Relaxed structures: Ge3N4

The crystal structure of Ge3N4 was changed from P63/m to I-43d, Fd-3m or P63. The composition was held, and the atoms and the lattice relaxed within each structure's symmetry.

Ge3N4 (P63/m), started as P63/m, relaxed in revTPSS (VASP):
{"group": "P6_3/m", "cell": {"a": 8.157, "c": 3.12}, "sites": [["Ge", "6h", 0.168, 0.4071, 0.75], ["N", "2d", "1/3", "2/3", 0.75], ["N", "6h", 0.024, 0.3304, 0.25]]}

Ge3N4 (I-43d), relaxed in revTPSS (VASP):
{"group": "I-43d", "cell": {"a": 6.88}, "sites": [["Ge", "12a", 0, 0.25, 0.375], ["N", "16c", 0.0213, 0.4787, 0.5213]]}

Ge3N4 (Fd-3m), relaxed in LDA (CP2K):
{"group": "Fd-3m", "origin": 2, "cell": {"a": 8.137}, "sites": [["Ge", "8b", 0.125, 0.125, 0.625], ["Ge", "16c", 0, 0, 0], ["N", "32e", 0.0081, 0.0081, 0.2419]]}
